Relaxed structures: SrFeCr2O8

In SrFeCr2O8, one O atom in 24 (1-fold site) was replaced by N, F or Cl. All runs used one cell of 36 atoms, in which the atoms and the lattice relaxed.

SrFeCr2O8 (P-3), spin-polarized, relaxed in r2SCAN:
{"group": "P-3", "cell": {"a": 5.404, "c": 6.754}, "sites": [["Cr", "2d", "1/3", "2/3", 0.763], ["Fe", "1b", 0, 0, 0.5], ["O", "2d", "1/3", "2/3", 0.0031], ["O", "6g", 0.1647, 0.3299, 0.6847], ["Sr", "1a", 0, 0, 0]]}

SrFeCr2O8 (started in P-3), spin-polarized, relaxed in PBEsol:
{"group": "P-3m1", "cell": {"a": 5.388, "c": 6.683}, "sites": [["Cr", "2d", "1/3", "2/3", 0.7643], ["Fe", "1b", 0, 0, 0.5], ["O", "2d", "1/3", "2/3", 0.0073], ["O", "6i", 0.1644, 0.3288, 0.6848], ["Sr", "1a", 0, 0, 0]]}

SrFeCr2O8 (started in P-3), spin-polarized, relaxed in HSE06:
{"group": "P-3m1", "cell": {"a": 5.407, "c": 6.799}, "sites": [["Cr", "2d", "1/3", "2/3", 0.7612], ["Fe", "1b", 0, 0, 0.5], ["O", "2d", "1/3", "2/3", 0.9969], ["O", "6i", 0.1658, 0.3315, 0.6848], ["Sr", "1a", 0, 0, 0]]}

N substituting for O (1-fold site) in SrFeCr2O8 (P-3), 1 in 24, spin-polarized, relaxed in r2SCAN:
{"group": "R3", "cell": {"a": 9.384, "c": 20.276}, "sites": [["Cr", "3a", 0, 0, 0.2564], ["Cr", "3a", 0, 0, 0.5852], ["Cr", "3a", 0, 0, 0.9207], ["Cr", "9b", 0.0008, 0.3322, 0.0795], ["Fe", "9b", 0.0002, 0.6687, 0.5005], ["N", "3a", 0, 0, 0.6631], ["O", "3a", 0, 0, 0.0004], ["O", "3a", 0, 0, 0.3359], ["O", "9b", 0.0014, 0.5006, 0.105], ["O", "9b", 0.0022, 0.5056, 0.7685], ["O", "9b", 0.0048, 0.3467, 0.3333], ["O", "9b", 0.1627, 0.6712, 0.2271], ["O", "9b", 0.1665, 0.3345, 0.7751], ["O", "9b", 0.1666, 0.6679, 0.8971], ["O", "9b", 0.1668, 0.6692, 0.5611], ["Sr", "9b", 0.0071, 0.6909, 0.6656]]}

N substituting for O (1-fold site) in SrFeCr2O8 (P-3), 1 in 24, spin-polarized, relaxed in PBEsol:
{"group": "R3", "cell": {"a": 9.361, "c": 20.075}, "sites": [["Cr", "3a", 0, 0, 0.2507], ["Cr", "3a", 0, 0, 0.5887], ["Cr", "3a", 0, 0, 0.9234], ["Cr", "9b", 0.0002, 0.3326, 0.746], ["Fe", "9b", 0, 0.6649, 0.5005], ["N", "3a", 0, 0, 0.33], ["O", "3a", 0, 0, 0.0037], ["O", "3a", 0, 0, 0.6691], ["O", "9b", 0.0005, 0.501, 0.7725], ["O", "9b", 0.0017, 0.5061, 0.4342], ["O", "9b", 0.0017, 0.8326, 0.8969], ["O", "9b", 0.0072, 0.3229, 0.3322], ["O", "9b", 0.1616, 0.6695, 0.8923], ["O", "9b", 0.1651, 0.667, 0.2289], ["O", "9b", 0.1673, 0.3353, 0.4423], ["Sr", "9b", 0.0055, 0.6963, 0.3324]]}

F substituting for O (1-fold site) in SrFeCr2O8 (P-3), 1 in 24, spin-polarized, relaxed in r2SCAN:
{"group": "R3", "cell": {"a": 9.421, "c": 20.215}, "sites": [["Cr", "3a", 0, 0, 0.2481], ["Cr", "3a", 0, 0, 0.5851], ["Cr", "3a", 0, 0, 0.9213], ["Cr", "9b", 0.0001, 0.3346, 0.0793], ["F", "3a", 0, 0, 0.3381], ["Fe", "9b", 0, 0.6706, 0.1678], ["O", "3a", 0, 0, 0.0015], ["O", "3a", 0, 0, 0.6657], ["O", "9b", 0.0009, 0.3232, 0.6662], ["O", "9b", 0.0037, 0.8209, 0.2323], ["O", "9b", 0.0074, 0.8378, 0.5589], ["O", "9b", 0.1652, 0.8314, 0.439], ["O", "9b", 0.1653, 0.83, 0.1019], ["O", "9b", 0.1657, 0.3343, 0.7736], ["O", "9b", 0.1701, 0.1624, 0.8951], ["Sr", "9b", 0.0034, 0.6807, 0.666]]}

F substituting for O (1-fold site) in SrFeCr2O8 (P-3), 1 in 24, spin-polarized, relaxed in PBEsol (doubtful):
{"group": "R3", "cell": {"a": 9.375, "c": 19.977}, "sites": [["Cr", "3a", 0, 0, 0.2524], ["Cr", "3a", 0, 0, 0.5856], ["Cr", "3a", 0, 0, 0.9208], ["Cr", "9b", 0.001, 0.3323, 0.4125], ["F", "3a", 0, 0, 0.3409], ["Fe", "9b", 0.0009, 0.6699, 0.1677], ["O", "3a", 0, 0, 0.0024], ["O", "3a", 0, 0, 0.6676], ["O", "9b", 0.0011, 0.8326, 0.5593], ["O", "9b", 0.0016, 0.5053, 0.1035], ["O", "9b", 0.0042, 0.8322, 0.2288], ["O", "9b", 0.0058, 0.3519, 0.3313], ["O", "9b", 0.1632, 0.8282, 0.1014], ["O", "9b", 0.1635, 0.3338, 0.7765], ["O", "9b", 0.1676, 0.6719, 0.5614], ["Sr", "9b", 0.0062, 0.6403, 0.3343]]}

F substituting for O (1-fold site) in SrFeCr2O8 (P-3), 1 in 24, spin-polarized, relaxed in HSE06:
{"group": "R3", "cell": {"a": 9.434, "c": 20.36}, "sites": [["Cr", "3a", 0, 0, 0.2557], ["Cr", "3a", 0, 0, 0.5748], ["Cr", "3a", 0, 0, 0.9202], ["Cr", "9b", 0.0014, 0.3361, 0.4139], ["F", "3a", 0, 0, 0.6644], ["Fe", "9b", 0.0047, 0.6699, 0.1646], ["O", "3a", 0, 0, 0.3337], ["O", "3a", 0, 0, 0.9986], ["O", "9b", 0.0001, 0.5019, 0.105], ["O", "9b", 0.0005, 0.5025, 0.4422], ["O", "9b", 0.0018, 0.5023, 0.7695], ["O", "9b", 0.0048, 0.8379, 0.8954], ["O", "9b", 0.0077, 0.3566, 0.3354], ["O", "9b", 0.1547, 0.6689, 0.2278], ["O", "9b", 0.1686, 0.1611, 0.2306], ["Sr", "9b", 0.0086, 0.6524, 0.3332]]}

Cl substituting for O (1-fold site) in SrFeCr2O8 (P-3), 1 in 24, spin-polarized, relaxed in r2SCAN:
{"group": "R3", "cell": {"a": 9.445, "c": 20.345}, "sites": [["Cl", "3a", 0, 0, 0.3523], ["Cr", "3a", 0, 0, 0.2432], ["Cr", "3a", 0, 0, 0.5844], ["Cr", "3a", 0, 0, 0.9202], ["Cr", "9b", 0.001, 0.3363, 0.4131], ["Fe", "9b", 0.0007, 0.6648, 0.8339], ["O", "3a", 0, 0, 0.6645], ["O", "3a", 0, 0, 0], ["O", "9b", 0.0001, 0.4999, 0.4418], ["O", "9b", 0.0018, 0.5015, 0.769], ["O", "9b", 0.0037, 0.8203, 0.2307], ["O", "9b", 0.0069, 0.353, 0.3339], ["O", "9b", 0.0078, 0.8383, 0.5582], ["O", "9b", 0.1671, 0.8309, 0.438], ["O", "9b", 0.1706, 0.1611, 0.8944], ["Sr", "9b", 0.0074, 0.6566, 0.3321]]}

Cl substituting for O (1-fold site) in SrFeCr2O8 (P-3), 1 in 24, spin-polarized, relaxed in PBEsol (doubtful):
{"group": "R3", "cell": {"a": 9.394, "c": 20.15}, "sites": [["Cl", "3a", 0, 0, 0.3536], ["Cr", "3a", 0, 0, 0.2461], ["Cr", "3a", 0, 0, 0.5857], ["Cr", "3a", 0, 0, 0.9204], ["Cr", "9b", 0.0005, 0.3324, 0.7463], ["Fe", "9b", 0.0016, 0.6679, 0.1671], ["O", "3a", 0, 0, 0.0014], ["O", "3a", 0, 0, 0.6669], ["O", "9b", 0.0001, 0.5028, 0.7689], ["O", "9b", 0.0005, 0.4989, 0.4432], ["O", "9b", 0.0032, 0.834, 0.5595], ["O", "9b", 0.0042, 0.3553, 0.3325], ["O", "9b", 0.0051, 0.8314, 0.2255], ["O", "9b", 0.1639, 0.8293, 0.4369], ["O", "9b", 0.1679, 0.6719, 0.5613], ["Sr", "9b", 0.0043, 0.6409, 0.3341]]}
